Relaxed structures: NbNiSi

Films of NbNiSi with (001) faces were cut to different thicknesses. Each has the bulk's composition, and bare surfaces. The in-plane lattice was held at the bulk's, and all atoms relaxed.

The (001) surface of NbNiSi (Pnma), 3.5 Å film, relaxed in r2SCAN (VASP):
6
Lattice="6.2115 0 0 0 3.6685 0 0 0 15.4823" pbc="T T F"
Si 4.359 2.751 6.65
Nb 0.178 0.917 6.808
Ni 2.283 2.751 7.672
Ni 3.929 0.917 7.81
Nb 6.033 2.751 8.674
Si 1.853 0.917 8.832

The (001) surface of NbNiSi (Pnma), 3.5 Å film, relaxed in PBEsol (VASP):
6
Lattice="6.1764 0 0 0 3.6613 0 0 0 15.4823" pbc="T T F"
Si 4.336 2.746 6.643
Nb 0.186 0.915 6.819
Ni 2.259 2.746 7.652
Ni 3.917 0.915 7.83
Nb 5.99 2.746 8.664
Si 1.84 0.915 8.84

The (001) surface of NbNiSi (Pnma), 7.0 Å film, relaxed in r2SCAN (VASP):
12
Lattice="6.2115 0 0 0 3.6685 0 0 0 18.9912" pbc="T T F"
Nb 0.127 0.917 6.656
Si 4.413 2.751 6.702
Ni 2.256 2.751 7.397
Ni 4.023 0.917 8.124
Si 1.761 0.917 8.647
Nb 6.053 2.751 8.848
Nb 2.948 2.751 10.143
Si 4.867 0.917 10.344
Ni 0.917 0.917 10.867
Ni 5.362 2.751 11.594
Nb 3.233 0.917 12.336
Si 1.307 2.751 12.289

The (001) surface of NbNiSi (Pnma), 7.0 Å film, relaxed in PBEsol (VASP):
12
Lattice="6.1764 0 0 0 3.6613 0 0 0 18.9912" pbc="T T F"
Nb 0.138 0.915 6.677
Si 4.391 2.746 6.707
Ni 2.227 2.746 7.395
Ni 4.005 0.915 8.125
Si 1.751 0.915 8.662
Nb 6.016 2.746 8.852
Nb 2.928 2.746 10.139
Si 4.839 0.915 10.33
Ni 0.917 0.915 10.867
Ni 5.316 2.746 11.596
Nb 3.226 0.915 12.314
Si 1.303 2.746 12.285

The (001) surface of NbNiSi (Pnma), 14.0 Å film, relaxed in r2SCAN (VASP):
24
Lattice="6.2115 0 0 0 3.6685 0 0 0 26.009" pbc="T T F"
Nb 0.122 0.917 6.63
Si 4.419 2.751 6.692
Ni 2.252 2.751 7.351
Ni 4.027 0.917 8.117
Si 1.754 0.917 8.591
Nb 6.035 2.751 8.837
Nb 2.987 2.751 10.013
Si 4.844 0.917 10.376
Ni 0.922 0.917 10.793
Ni 5.293 2.751 11.691
Si 1.374 2.751 12.091
Nb 3.24 0.917 12.471
Nb 0.135 0.917 13.538
Si 4.48 2.751 13.918
Ni 2.187 2.751 14.318
Ni 4.028 0.917 15.216
Si 1.738 0.917 15.633
Nb 6.093 2.751 15.996
Nb 2.929 2.751 17.172
Si 4.86 0.917 17.418
Ni 0.922 0.917 17.892
Ni 5.358 2.751 18.658
Si 1.314 2.751 19.317
Nb 3.227 0.917 19.379

The (001) surface of NbNiSi (Pnma), 14.0 Å film, relaxed in PBEsol (VASP):
24
Lattice="6.1764 0 0 0 3.6613 0 0 0 26.009" pbc="T T F"
Nb 0.128 0.915 6.657
Si 4.396 2.746 6.704
Ni 2.226 2.746 7.359
Ni 4.011 0.915 8.129
Si 1.744 0.915 8.611
Nb 5.999 2.746 8.849
Nb 2.968 2.746 10.018
Si 4.812 0.915 10.377
Ni 0.919 0.915 10.801
Ni 5.259 2.746 11.691
Si 1.371 2.746 12.096
Nb 3.225 0.915 12.473
Nb 0.137 0.915 13.536
Si 4.459 2.746 13.913
Ni 2.171 2.746 14.318
Ni 4.007 0.915 15.208
Si 1.724 0.915 15.632
Nb 6.057 2.746 15.991
Nb 2.911 2.746 17.16
Si 4.832 0.915 17.398
Ni 0.923 0.915 17.88
Ni 5.314 2.746 18.65
Si 1.308 2.746 19.305
Nb 3.216 0.915 19.352
